Relaxed structures from a DFT study of interstitial H in Si3N4 (P31c)

They can include metastable forms and reference structures, such as a clean host or a free molecule. Learned potentials proposed many of the starting structures, and made any amorphous part.

A periodic cell (HN96Si72, atomic moments summing to 0.5 μB), relaxed in r2SCAN:
169
Lattice="0 13.4278 0 11.6288 6.7139 0 -3.8763 6.7139 -11.2395" pbc="T T T"
Si -1.349 16.869 -11.236
Si 7.531 19.589 -11.236
Si 5.447 23.967 -11.236
N -2.668 8.849 -11.023
N 1.245 11.314 -11.023
N -2.454 13.405 -11.023
N 5.299 13.406 -11.022
N 1.207 15.563 -11.022
N -2.629 18.028 -11.022
N 5.121 18.028 -11.022
N 1.423 20.121 -11.023
N 5.083 22.278 -11.022
N 2.716 9.333 -9.709
N -1.688 11.113 -9.71
N 2.849 13.123 -9.707
N -1.159 16.048 -9.704
N 6.592 16.047 -9.707
N 2.188 17.828 -9.707
N -1.027 19.838 -9.71
N 6.725 19.835 -9.705
N 6.064 24.542 -9.705
Si 1.317 12.306 -9.599
Si -1.63 12.847 -9.598
Si 6.122 12.849 -9.597
N 0 13.427 -9.595
N 7.753 13.428 -9.595
Si 0.314 15.129 -9.597
Si 8.065 15.13 -9.599
Si -2.558 19.021 -9.597
Si 5.192 19.02 -9.597
Si 2.245 19.562 -9.598
N 3.875 20.142 -9.595
Si 4.189 21.843 -9.597
N 0 8.953 -8.732
N 3.876 15.666 -8.743
N 7.753 22.38 -8.742
Si -0.223 7.263 -8.429
Si 1.575 9.605 -8.429
Si -1.354 9.989 -8.43
Si 3.655 13.979 -8.43
Si -2.304 16.319 -8.428
Si 5.448 16.318 -8.43
Si 2.526 16.702 -8.43
Si 7.532 20.692 -8.429
Si 6.402 23.415 -8.428
N -2.632 8.828 -8.213
N 1.207 11.293 -8.213
N -2.453 13.452 -8.214
N 5.298 13.451 -8.213
N 1.247 15.542 -8.212
N -2.67 18.006 -8.213
N 5.083 18.006 -8.212
N 1.423 20.166 -8.213
N 5.124 22.254 -8.213
N -1.036 7.006 -6.902
N 2.204 9.029 -6.903
N -1.169 10.824 -6.905
N 6.594 10.808 -6.896
N 2.849 13.735 -6.897
N -1.69 15.742 -6.896
N 6.062 15.742 -6.897
N 2.717 17.522 -6.897
N 6.726 20.448 -6.896
Si 2.25 7.293 -6.79
Si 0.312 11.731 -6.79
Si 8.066 11.727 -6.788
N 0.001 13.431 -6.785
N 7.749 13.428 -6.785
Si -1.63 14.007 -6.788
Si 6.12 14.007 -6.787
Si 9.066 14.547 -6.79
Si 1.318 14.552 -6.787
Si 4.19 18.44 -6.787
N 3.878 20.141 -6.786
Si 5.194 21.264 -6.787
N 3.878 11.191 -5.93
N -0.001 17.901 -5.929
N 7.751 17.905 -5.93
Si -0.22 6.162 -5.622
Si 2.526 10.155 -5.621
Si 5.449 10.536 -5.62
Si 3.654 12.878 -5.619
Si -1.352 16.868 -5.619
Si 6.402 16.867 -5.619
Si 1.573 17.253 -5.619
Si 9.325 17.252 -5.622
Si 7.532 19.592 -5.62
N 1.427 6.686 -5.408
N 5.085 8.849 -5.402
H -0.029 8.965 -5.354
N 1.25 11.321 -5.408
N 8.998 11.314 -5.402
N 5.298 13.405 -5.402
N 1.208 15.565 -5.402
N 8.951 15.564 -5.408
N 5.123 18.028 -5.402
N 9.176 20.12 -5.402
N -1.16 2.619 -4.086
N -1.027 6.412 -4.088
N 2.713 9.333 -4.086
N 6.063 11.113 -4.087
N 2.849 13.123 -4.085
N 6.592 16.047 -4.085
N 2.188 17.827 -4.085
N 9.943 17.823 -4.087
N 6.726 19.836 -4.087
Si 2.246 6.133 -3.98
N 3.875 6.714 -3.974
Si 4.189 8.415 -3.979
Si 1.318 12.307 -3.979
Si 9.069 12.307 -3.979
Si 6.122 12.848 -3.978
N 0 13.427 -3.974
N 7.752 13.428 -3.974
Si 0.313 15.129 -3.978
Si 8.064 15.129 -3.979
Si 5.194 19.021 -3.979
Si 9.999 19.561 -3.979
N 0 8.951 -3.091
N 7.752 8.952 -3.121
N 3.877 15.666 -3.121
Si -0.221 7.258 -2.804
Si 7.532 7.264 -2.81
Si 1.576 9.608 -2.803
Si 9.324 9.605 -2.81
Si 6.401 9.987 -2.81
Si 3.657 13.979 -2.81
Si 5.448 16.32 -2.81
Si 2.525 16.699 -2.81
Si 10.273 16.703 -2.802
N 1.424 6.735 -2.593
N 5.12 8.828 -2.593
N 1.208 11.294 -2.591
N 8.961 11.293 -2.593
N 5.3 13.45 -2.593
N 1.246 15.54 -2.593
N 8.997 15.541 -2.592
N 5.084 18.008 -2.593
N 9.176 20.162 -2.594
N 2.716 4.095 -1.278
N 6.725 7.02 -1.278
N 2.194 9.029 -1.275
N 9.94 9.028 -1.278
N 6.593 10.808 -1.278
N 2.849 13.733 -1.279
N 10.599 13.728 -1.275
N 6.064 15.743 -1.278
N 10.465 17.527 -1.274
Si 4.189 5.013 -1.168
N 3.876 6.714 -1.165
Si 2.247 7.294 -1.167
Si 9.998 7.293 -1.169
Si 5.193 7.836 -1.168
Si 0.313 11.727 -1.166
Si 8.066 11.726 -1.168
N 0 13.428 -1.165
N 7.752 13.428 -1.164
Si 6.122 14.008 -1.168
Si 1.317 14.549 -1.168
Si 9.069 14.549 -1.166
N -0.001 4.475 -0.313
N 3.877 11.19 -0.313
N 7.752 17.905 -0.312
Si 1.571 3.823 -0.002
Si 7.531 6.165 0
Si 10.277 10.154 0
Si 5.449 10.537 0
Si 3.656 12.877 -0.002
Si 6.401 16.869 -0.001

A periodic cell (HN96Si72, charge -1), relaxed in r2SCAN:
169
Lattice="0 13.4278 0 11.6288 6.7139 0 -3.8763 6.7139 -11.2395" pbc="T T T"
Si -2.298 10.539 -11.236
Si 3.654 12.878 -11.234
Si -1.347 16.868 -11.232
Si 1.573 17.249 -11.236
Si 7.538 19.591 -11.22
Si 2.527 23.577 -11.23
Si 5.446 23.97 -11.232
N -2.669 8.851 -11.028
N 1.247 11.308 -11.014
N -2.445 13.405 -11.017
N 5.298 13.406 -11.02
N 1.212 15.561 -11.019
N -2.634 18.02 -11.022
N 5.125 18.032 -11.019
N 1.425 20.114 -11.029
N 5.081 22.282 -11.018
N 2.715 9.328 -9.699
N -1.684 11.117 -9.703
N 2.845 13.122 -9.703
N 6.582 16.042 -9.719
N -1.155 16.052 -9.699
N 2.187 17.829 -9.706
N -1.028 19.831 -9.743
N 6.734 19.83 -9.688
N 6.064 24.545 -9.702
Si 1.318 12.299 -9.59
Si -1.623 12.851 -9.589
Si 6.119 12.852 -9.591
N 0.007 13.428 -9.588
N 7.751 13.43 -9.595
Si 0.318 15.131 -9.593
Si 8.058 15.133 -9.608
Si -2.558 19.019 -9.597
Si 5.197 19.019 -9.59
Si 2.245 19.564 -9.599
N 3.88 20.141 -9.597
Si 4.194 21.843 -9.59
N -0.012 8.939 -8.724
N 3.872 15.671 -8.745
N 7.761 22.379 -8.737
Si -0.243 7.237 -8.44
Si 1.564 9.585 -8.418
Si -1.358 9.985 -8.424
Si 3.642 13.988 -8.426
Si -2.297 16.325 -8.416
Si 5.446 16.316 -8.435
Si 2.524 16.711 -8.418
Si 7.547 20.695 -8.421
Si 6.413 23.419 -8.426
N -2.668 8.864 -8.222
N 1.207 11.283 -8.206
N -2.435 13.465 -8.203
N 5.283 13.454 -8.212
N 1.248 15.549 -8.214
N -2.692 18.003 -8.22
N 5.093 18.001 -8.21
N 1.426 20.178 -8.222
N 5.137 22.255 -8.212
N -1.163 6.892 -7.033
N 2.206 9.012 -6.897
N -1.161 10.817 -6.898
N 6.588 10.81 -6.894
N 2.844 13.746 -6.887
N 6.053 15.744 -6.898
N -1.669 15.774 -6.884
N 2.722 17.532 -6.895
N 6.751 20.455 -6.886
Si 2.292 7.271 -6.797
Si 0.313 11.733 -6.785
Si 8.066 11.735 -6.78
N 0.012 13.441 -6.778
N 7.715 13.429 -6.79
Si -1.614 14.038 -6.776
Si 6.101 14.009 -6.784
Si 9.04 14.536 -6.832
Si 1.316 14.584 -6.772
Si 4.198 18.436 -6.783
N 3.925 20.14 -6.809
Si 5.219 21.267 -6.786
N 3.866 11.184 -5.926
N 7.765 17.898 -5.928
N -0.019 18.046 -5.886
Si -0.2 6.537 -5.566
Si 2.515 10.14 -5.616
Si 5.444 10.538 -5.62
Si 3.645 12.872 -5.618
Si 6.412 16.863 -5.619
Si -1.309 16.955 -5.621
Si 9.336 17.232 -5.618
Si 1.525 17.363 -5.618
Si 7.552 19.587 -5.616
N 1.589 6.54 -5.447
H -0.093 8.052 -5.373
N 5.087 8.85 -5.398
N 1.244 11.313 -5.399
N 8.966 11.311 -5.388
N 5.285 13.404 -5.398
N 8.952 15.545 -5.425
N 1.185 15.627 -5.416
N 5.137 18.026 -5.398
N 9.19 20.124 -5.401
N -1.159 2.646 -4.089
N 2.713 9.326 -4.08
N 6.056 11.11 -4.084
N 2.844 13.124 -4.086
N 6.602 16.043 -4.086
N 2.215 17.812 -4.06
N 9.948 17.821 -4.085
N 6.746 19.825 -4.083
Si 2.289 6.108 -3.965
N -1.042 6.385 -4.001
N 3.914 6.71 -3.95
Si 4.194 8.411 -3.972
Si 1.313 12.309 -3.976
Si 9.076 12.3 -3.971
Si 6.123 12.845 -3.981
N 0.006 13.443 -3.976
N 7.748 13.422 -3.973
Si 8.076 15.117 -3.986
Si 0.311 15.158 -3.991
Si 5.215 19.012 -3.97
Si 10.01 19.562 -3.979
N 7.754 8.947 -3.119
N 3.888 15.659 -3.114
N 0.001 8.956 -3.03
Si -0.223 7.259 -2.775
Si 7.541 7.262 -2.808
Si 1.576 9.602 -2.792
Si 9.326 9.608 -2.817
Si 6.407 9.988 -2.806
Si 3.66 13.975 -2.813
Si 5.46 16.311 -2.807
Si 2.533 16.689 -2.806
Si 10.276 16.701 -2.794
N 1.438 6.744 -2.596
N 5.127 8.831 -2.588
N 1.209 11.295 -2.589
N 8.943 11.284 -2.585
N 5.301 13.443 -2.593
N 1.25 15.536 -2.595
N 8.995 15.542 -2.589
N 5.102 17.998 -2.583
N 9.184 20.162 -2.592
N 2.727 4.084 -1.27
N 6.729 7.019 -1.276
N 2.209 9.026 -1.266
N 9.941 9.028 -1.28
N 6.593 10.806 -1.271
N 2.848 13.73 -1.287
N 6.071 15.739 -1.271
N 10.457 17.541 -1.27
Si 4.197 5.006 -1.164
N 3.884 6.707 -1.155
Si 2.255 7.291 -1.166
Si 10 7.294 -1.167
Si 5.196 7.835 -1.166
Si 0.313 11.726 -1.165
Si 8.065 11.725 -1.164
N 0.001 13.428 -1.162
N 7.754 13.427 -1.163
N 10.603 13.735 -1.239
Si 6.125 14.003 -1.17
Si 1.318 14.548 -1.172
Si 9.071 14.55 -1.162
N 0.005 4.477 -0.305
N 3.88 11.184 -0.319
N 7.75 17.905 -0.302
Si 10.276 10.158 -0.006
Si 3.659 12.871 -0.018

A periodic cell (HN48Si36, charge +1), relaxed in HSE06:
85
Lattice="3.8763 -6.7139 5.6197 -7.7525 0 5.6197 -3.8763 -6.7139 -5.6197" pbc="T T T"
N -3.878 -6.732 -3.954
N -2.677 -8.865 -2.574
N -6.333 -6.704 -2.572
N -2.634 -4.604 -2.569
N -1.692 -11.133 -1.262
N -5.04 -9.341 -1.251
N -8.786 -6.435 -1.253
N -1.023 -6.428 -1.259
N -5.567 -4.421 -1.263
N -1.158 -2.638 -1.263
Si -2.552 -5.619 -1.158
Si -3.56 -8.433 -1.146
N -3.873 -6.729 -1.143
Si -5.504 -6.166 -1.146
Si -1.349 -10.007 0.017
Si -6.183 -9.617 0.027
Si -7.977 -7.287 0.027
Si -0.223 -7.286 0.021
Si -5.301 -3.338 0.038
Si -2.227 -2.951 0.039
N -2.625 -8.845 0.237
N -6.331 -6.755 0.238
N -2.665 -4.6 0.234
N -1.163 -10.831 1.551
N -5.56 -9.045 1.555
N -8.782 -7.033 1.555
N -1.033 -7.036 1.553
N -5.013 -4.08 1.56
N -1.728 -2.327 1.56
Si 0.314 -11.744 1.658
Si -10.309 -7.852 1.663
Si -2.561 -7.858 1.661
Si -5.507 -7.313 1.664
N -3.876 -6.73 1.666
Si -3.553 -5.036 1.666
Si -1.63 -0.585 1.668
N -3.886 -11.217 2.516
N -7.739 -4.497 2.515
N -0.003 -4.483 2.515
Si -4.103 -12.898 2.847
Si -2.319 -10.569 2.814
Si -5.234 -10.176 2.829
Si -7.97 -6.184 2.829
Si -0.225 -6.163 2.814
Si -6.176 -3.844 2.848
Si 1.571 -3.833 2.829
Si -9.087 -3.469 2.815
Si -1.348 -3.452 2.849
N -6.503 -11.341 3.047
N -6.325 -6.702 3.046
N -2.623 -4.617 3.046
N -6.551 -2.159 3.047
N -2.657 -8.876 3.053
N 1.41 -6.718 3.051
H 0 -8.966 4.178
N -5.038 -9.355 4.36
N -1.031 -6.424 4.355
N -5.555 -4.419 4.367
Si -6.437 -12.323 4.475
Si -3.574 -8.433 4.463
N -3.875 -6.733 4.476
Si -5.507 -6.155 4.475
Si 2.249 -6.147 4.465
Si -2.571 -5.603 4.473
Si -7.43 -1.712 4.473
N 0.001 -8.969 5.209
N -7.754 -8.971 5.335
N -3.877 -2.257 5.335
Si -6.182 -9.618 5.641
Si -5.224 -3.292 5.647
Si -0.228 -7.194 5.658
N -6.549 -11.305 5.856
N -2.634 -8.849 5.854
N -6.332 -6.758 5.857
N 1.42 -6.753 5.856
N -2.672 -4.595 5.858
N -6.507 -2.131 5.857
N -5.56 -9.046 7.175
N -1.014 -7.074 7.18
N -5.04 -4.117 7.175
Si -2.572 -7.861 7.285
Si -5.508 -7.31 7.279
N -3.876 -6.732 7.286
Si -3.566 -5.028 7.285
N -3.88 -6.732 10.096

A periodic cell (HN48Si36, net moment 1 μB), relaxed in HSE06:
85
Lattice="3.8763 -6.7139 5.6197 -7.7525 0 5.6197 -3.8763 -6.7139 -5.6197" pbc="T T T"
N -3.883 -6.724 -3.975
N -2.678 -8.865 -2.597
N -6.337 -6.695 -2.596
N -2.63 -4.613 -2.596
N -1.693 -11.126 -1.276
N -5.042 -9.343 -1.278
N -8.797 -6.434 -1.283
N -1.038 -6.426 -1.275
N -5.552 -4.411 -1.283
N -1.169 -2.623 -1.273
Si -3.567 -8.427 -1.17
N -3.88 -6.726 -1.166
Si -5.509 -6.146 -1.172
Si -2.566 -5.602 -1.169
Si -1.353 -10 0.001
Si -6.186 -9.61 0.001
Si -7.982 -7.277 0
Si -0.23 -7.279 0.004
Si -5.229 -3.285 0
Si -2.312 -2.896 0.004
N -2.63 -8.836 0.213
N -6.332 -6.759 0.208
N -2.678 -4.585 0.214
H -7.788 -4.473 0.259
N -1.167 -10.822 1.532
N -5.567 -9.038 1.532
N -8.787 -7.024 1.532
N -1.035 -7.029 1.535
N -5.046 -4.108 1.534
N -1.693 -2.323 1.534
Si 0.307 -11.737 1.64
Si -10.319 -7.846 1.641
Si -2.566 -7.847 1.639
Si -5.512 -7.304 1.639
N -3.882 -6.724 1.644
Si -3.568 -5.022 1.64
Si -1.637 -0.589 1.641
N -3.882 -11.2 2.513
N -7.758 -4.487 2.533
N -0.007 -4.486 2.503
Si -4.108 -12.887 2.811
Si -2.308 -10.552 2.811
Si -5.231 -10.162 2.81
Si -7.984 -6.176 2.817
Si -0.23 -6.171 2.811
Si -6.183 -3.836 2.818
Si 1.565 -3.839 2.812
Si -9.109 -3.446 2.819
Si -1.354 -3.449 2.81
N -6.508 -11.326 3.023
N -2.679 -8.864 3.023
N -6.336 -6.696 3.023
N 1.416 -6.698 3.022
N -2.631 -4.612 3.023
N -6.555 -2.149 3.024
N -5.05 -9.326 4.334
N -1.036 -6.418 4.342
N -5.563 -4.41 4.345
Si -6.445 -12.317 4.447
Si -3.568 -8.422 4.448
Si 2.237 -6.147 4.45
N -3.882 -6.722 4.454
Si -5.513 -6.145 4.451
Si -2.566 -5.6 4.45
Si -7.444 -1.711 4.452
N -7.758 -8.963 5.316
N -0.006 -8.96 5.315
N -3.882 -2.249 5.316
Si -6.184 -9.611 5.619
Si -0.232 -7.275 5.62
Si -5.228 -3.286 5.624
N -6.565 -11.298 5.829
N -2.626 -8.829 5.829
N -6.337 -6.752 5.833
N 1.416 -6.753 5.834
N -2.679 -4.584 5.834
N -6.506 -2.123 5.835
N -5.564 -9.041 7.153
N -1.036 -7.026 7.152
N -5.043 -4.107 7.155
Si -2.565 -7.847 7.26
Si -5.512 -7.304 7.259
N -3.881 -6.725 7.265
Si -3.569 -5.022 7.259
N -3.885 -6.725 10.074

A periodic cell (HN48Si36, charge -1), relaxed in HSE06:
85
Lattice="3.8763 -6.7139 5.6197 -7.7525 0 5.6197 -3.8763 -6.7139 -5.6197" pbc="T T T"
N -3.946 -6.67 -4.057
N -2.715 -8.904 -2.579
N -6.344 -6.696 -2.608
H -2.394 -6.723 -2.596
N -2.674 -4.51 -2.606
N -1.689 -11.117 -1.279
N -5.052 -9.367 -1.28
N -8.782 -6.404 -1.284
Si -2.54 -5.689 -1.306
N -5.584 -4.408 -1.286
N -1.141 -2.614 -1.269
Si -3.591 -8.44 -1.163
N -0.889 -6.299 -1.21
Si -5.516 -6.145 -1.179
N -3.925 -6.748 -1.114
Si -1.352 -9.973 -0.014
Si -6.193 -9.612 -0.006
Si -7.964 -7.279 -0.015
Si -0.185 -7.241 0.018
Si -5.223 -3.29 -0.005
Si -2.309 -2.936 -0.023
N -2.691 -4.623 0.146
N -2.636 -8.83 0.215
N -6.326 -6.75 0.201
N -1.181 -10.779 1.521
N -5.572 -9.028 1.526
N -8.68 -7.029 1.519
N -1.014 -7.045 1.543
N -5.031 -4.102 1.531
N -1.71 -2.331 1.518
Si 0.286 -11.698 1.63
Si -2.554 -7.843 1.636
Si -5.497 -7.29 1.626
N -3.866 -6.726 1.647
Si -3.548 -5.028 1.594
Si -1.65 -0.587 1.615
Si -10.275 -7.688 1.809
N -3.884 -11.189 2.492
N -7.746 -4.457 2.488
N -0.007 -4.503 2.489
Si -4.105 -12.876 2.803
Si -2.314 -10.536 2.805
Si -5.227 -10.149 2.806
Si -0.222 -6.18 2.813
Si -7.932 -6.149 2.814
Si -6.175 -3.82 2.819
Si 1.557 -3.841 2.805
Si -1.349 -3.451 2.793
Si -9.1 -3.429 2.815
N -6.501 -11.311 3.019
N -2.68 -8.852 3.026
N -6.286 -6.662 3.017
N 1.428 -6.691 3.024
N -2.625 -4.619 2.999
N -6.535 -2.131 3.046
N -5.035 -9.328 4.339
N -1.035 -6.423 4.337
Si -6.439 -12.302 4.449
Si -2.558 -5.591 4.436
N -5.575 -4.381 4.365
Si -3.561 -8.412 4.453
N -3.868 -6.71 4.461
Si -5.494 -6.116 4.459
Si 2.247 -6.138 4.453
Si -7.417 -1.692 4.5
N -0.003 -8.968 5.299
N -7.75 -8.934 5.308
N -3.876 -2.25 5.29
Si -6.18 -9.589 5.62
Si -0.233 -7.286 5.611
Si -5.253 -3.233 5.647
N -6.559 -11.274 5.822
N -2.622 -8.829 5.837
N -6.288 -6.75 5.846
N 1.395 -6.743 5.818
N -2.668 -4.585 5.831
N -6.483 -2.038 5.898
N -5.542 -9.021 7.146
N -1.029 -7.026 7.146
N -5.036 -4.097 7.155
Si -2.554 -7.844 7.272
Si -5.484 -7.296 7.27
N -3.861 -6.714 7.269
Si -3.562 -5.012 7.255
N -3.877 -6.707 10.055

A periodic cell (HN48Si36, charge +1), relaxed in DD-RSH-CAM:
85
Lattice="3.8763 -6.7139 5.6197 -7.7525 0 5.6197 -3.8763 -6.7139 -5.6197" pbc="T T T"
N -3.878 -6.732 -3.958
N -2.69 -8.872 -2.582
N -6.329 -6.693 -2.58
N -2.622 -4.612 -2.576
N -1.689 -11.127 -1.256
N -5.041 -9.343 -1.253
N -8.787 -6.436 -1.253
N -1.027 -6.427 -1.26
N -5.567 -4.422 -1.261
N -1.156 -2.637 -1.26
Si -2.556 -5.618 -1.16
Si -3.561 -8.432 -1.148
N -3.874 -6.73 -1.149
Si -5.504 -6.167 -1.149
Si -1.345 -10.005 0.025
Si -6.184 -9.617 0.028
Si -7.978 -7.288 0.028
Si -0.226 -7.286 0.021
Si -5.304 -3.34 0.04
Si -2.224 -2.948 0.041
N -2.617 -8.837 0.229
N -6.328 -6.769 0.231
N -2.675 -4.593 0.228
N -1.163 -10.83 1.558
N -5.559 -9.049 1.556
N -8.783 -7.032 1.556
N -1.028 -7.031 1.556
N -5.014 -4.083 1.56
N -1.726 -2.327 1.561
Si 0.314 -11.745 1.657
Si -10.311 -7.852 1.661
Si -2.559 -7.853 1.655
Si -5.505 -7.316 1.66
N -3.876 -6.731 1.661
Si -3.552 -5.039 1.662
Si -1.629 -0.583 1.662
N -3.887 -11.217 2.532
N -7.742 -4.499 2.533
N -0.003 -4.48 2.533
Si -4.102 -12.897 2.85
Si -2.322 -10.569 2.819
Si -5.231 -10.175 2.834
Si -7.969 -6.185 2.832
Si -0.225 -6.159 2.82
Si -6.179 -3.845 2.849
Si 1.572 -3.839 2.833
Si -9.084 -3.465 2.819
Si -1.352 -3.455 2.849
N -6.495 -11.349 3.036
N -2.667 -8.876 3.041
N -6.321 -6.691 3.037
N 1.413 -6.707 3.043
N -2.618 -4.628 3.041
N -6.56 -2.162 3.041
H -0.001 -8.969 4.223
N -5.038 -9.352 4.363
N -1.031 -6.424 4.36
N -5.556 -4.419 4.366
Si -6.439 -12.323 4.47
Si -3.571 -8.434 4.459
N -3.877 -6.737 4.471
Si -5.507 -6.155 4.472
Si 2.25 -6.143 4.458
Si -2.575 -5.606 4.471
Si -7.428 -1.709 4.471
N -0.001 -8.97 5.234
N -7.753 -8.969 5.351
N -3.877 -2.256 5.352
Si -6.184 -9.619 5.641
Si -5.221 -3.293 5.647
Si -0.226 -7.192 5.66
N -6.561 -11.304 5.85
N -2.626 -8.841 5.849
N -6.33 -6.772 5.85
N 1.424 -6.759 5.847
N -2.682 -4.591 5.851
N -6.496 -2.124 5.851
N -5.561 -9.047 7.175
N -1.014 -7.072 7.18
N -5.042 -4.117 7.175
Si -2.572 -7.86 7.284
Si -5.507 -7.311 7.276
N -3.876 -6.734 7.281
Si -3.567 -5.031 7.279
N -3.88 -6.731 10.091

A periodic cell (HN48Si36, net moment 1 μB), relaxed in DD-RSH-CAM:
85
Lattice="3.8763 -6.7139 5.6197 -7.7525 0 5.6197 -3.8763 -6.7139 -5.6197" pbc="T T T"
N -3.883 -6.724 -3.98
N -2.687 -8.866 -2.604
N -6.334 -6.686 -2.603
N -2.625 -4.619 -2.603
N -1.692 -11.124 -1.273
N -5.044 -9.343 -1.274
N -8.794 -6.434 -1.278
N -1.036 -6.428 -1.272
N -5.553 -4.408 -1.279
N -1.171 -2.623 -1.27
Si -3.569 -8.427 -1.174
N -3.88 -6.726 -1.171
Si -5.508 -6.145 -1.176
Si -2.565 -5.604 -1.173
Si -1.352 -9.998 0.005
Si -6.188 -9.61 0.006
Si -7.981 -7.28 0.004
Si -0.23 -7.28 0.008
Si -5.226 -3.283 0.005
Si -2.314 -2.896 0.008
N -2.625 -8.829 0.206
N -6.33 -6.766 0.202
N -2.687 -4.584 0.207
H -7.788 -4.473 0.259
N -1.169 -10.822 1.535
N -5.566 -9.04 1.536
N -8.786 -7.023 1.535
N -1.034 -7.027 1.538
N -5.048 -4.107 1.537
N -1.692 -2.325 1.537
Si 0.306 -11.737 1.637
Si -10.318 -7.845 1.637
Si -2.565 -7.845 1.636
Si -5.511 -7.305 1.636
N -3.882 -6.724 1.64
Si -3.57 -5.023 1.636
Si -1.636 -0.59 1.637
N -3.882 -11.2 2.527
N -7.758 -4.487 2.545
N -0.007 -4.486 2.516
Si -4.107 -12.884 2.816
Si -2.31 -10.552 2.815
Si -5.23 -10.164 2.815
Si -7.983 -6.174 2.821
Si -0.229 -6.17 2.816
Si -6.186 -3.836 2.822
Si 1.563 -3.84 2.817
Si -1.353 -3.451 2.814
Si -9.107 -3.449 2.823
N -6.503 -11.333 3.016
N -2.688 -8.866 3.016
N -6.334 -6.688 3.016
N 1.419 -6.69 3.015
N -2.626 -4.619 3.016
N -6.564 -2.15 3.018
N -5.052 -9.328 4.339
N -1.035 -6.42 4.346
N -5.562 -4.408 4.348
Si -6.445 -12.319 4.444
Si -3.57 -8.422 4.444
N -3.882 -6.723 4.449
Si -5.511 -6.144 4.447
Si 2.239 -6.146 4.446
Si -2.566 -5.602 4.447
Si -7.446 -1.711 4.448
N -7.759 -8.963 5.329
N -0.005 -8.96 5.328
N -3.882 -2.25 5.329
Si -6.188 -9.609 5.624
Si -0.23 -7.277 5.625
Si -5.227 -3.284 5.628
N -6.572 -11.296 5.822
N -2.62 -8.823 5.822
N -6.334 -6.76 5.826
N 1.419 -6.761 5.827
N -2.688 -4.583 5.827
N -6.5 -2.115 5.828
N -5.564 -9.043 7.156
N -1.034 -7.024 7.155
N -5.046 -4.107 7.158
Si -2.564 -7.845 7.256
Si -5.511 -7.305 7.256
N -3.881 -6.725 7.259
Si -3.57 -5.023 7.256
N -3.884 -6.725 10.069

A periodic cell (HN48Si36, charge -1), relaxed in DD-RSH-CAM:
85
Lattice="3.8763 -6.7139 5.6197 -7.7525 0 5.6197 -3.8763 -6.7139 -5.6197" pbc="T T T"
N -3.944 -6.67 -4.058
N -2.723 -8.905 -2.585
N -6.341 -6.686 -2.614
H -2.393 -6.731 -2.598
N -2.666 -4.519 -2.614
N -1.688 -11.114 -1.275
N -5.054 -9.366 -1.276
N -8.78 -6.407 -1.281
Si -2.541 -5.691 -1.308
N -5.582 -4.405 -1.283
N -1.145 -2.615 -1.267
Si -3.593 -8.439 -1.166
N -0.892 -6.31 -1.211
Si -5.515 -6.143 -1.18
N -3.927 -6.748 -1.12
Si -1.351 -9.971 -0.008
Si -6.195 -9.612 -0.001
Si -7.964 -7.28 -0.009
Si -0.185 -7.243 0.021
Si -5.222 -3.287 -0.001
Si -2.31 -2.934 -0.017
N -2.698 -4.619 0.142
N -2.63 -8.823 0.208
N -6.324 -6.759 0.195
N -1.183 -10.779 1.525
N -5.57 -9.031 1.529
N -8.681 -7.025 1.522
N -1.012 -7.04 1.545
N -5.033 -4.102 1.533
N -1.707 -2.333 1.523
Si 0.284 -11.698 1.626
Si -2.553 -7.84 1.632
Si -5.496 -7.291 1.624
N -3.865 -6.726 1.642
Si -3.55 -5.029 1.592
Si -1.647 -0.587 1.612
Si -10.275 -7.69 1.805
N -3.883 -11.189 2.506
N -7.746 -4.458 2.501
N -0.007 -4.502 2.504
Si -4.104 -12.874 2.807
Si -2.316 -10.536 2.809
Si -5.225 -10.151 2.811
Si -0.221 -6.177 2.817
Si -7.931 -6.147 2.818
Si -6.177 -3.82 2.822
Si 1.555 -3.84 2.81
Si -1.347 -3.452 2.799
Si -9.098 -3.43 2.818
N -6.496 -11.319 3.011
N -2.688 -8.852 3.018
N -6.284 -6.654 3.01
N 1.431 -6.683 3.017
N -2.619 -4.625 2.994
N -6.543 -2.133 3.038
N -5.038 -9.329 4.342
N -1.033 -6.425 4.341
Si -6.439 -12.304 4.445
Si -3.563 -8.411 4.449
Si 2.248 -6.136 4.45
Si -2.556 -5.593 4.433
N -5.573 -4.38 4.366
N -3.868 -6.71 4.455
Si -5.493 -6.116 4.454
Si -7.42 -1.692 4.494
N -0.003 -8.967 5.312
N -7.75 -8.935 5.322
N -3.876 -2.248 5.304
Si -6.182 -9.589 5.624
Si -0.23 -7.287 5.616
Si -5.25 -3.233 5.651
N -6.567 -11.272 5.815
N -2.617 -8.821 5.829
N -6.287 -6.758 5.838
N 1.4 -6.751 5.812
N -2.677 -4.584 5.824
N -6.479 -2.035 5.887
N -5.542 -9.022 7.149
N -1.027 -7.023 7.15
N -5.039 -4.097 7.159
Si -2.554 -7.841 7.268
Si -5.484 -7.296 7.265
N -3.862 -6.714 7.264
Si -3.565 -5.013 7.252
N -3.877 -6.706 10.051
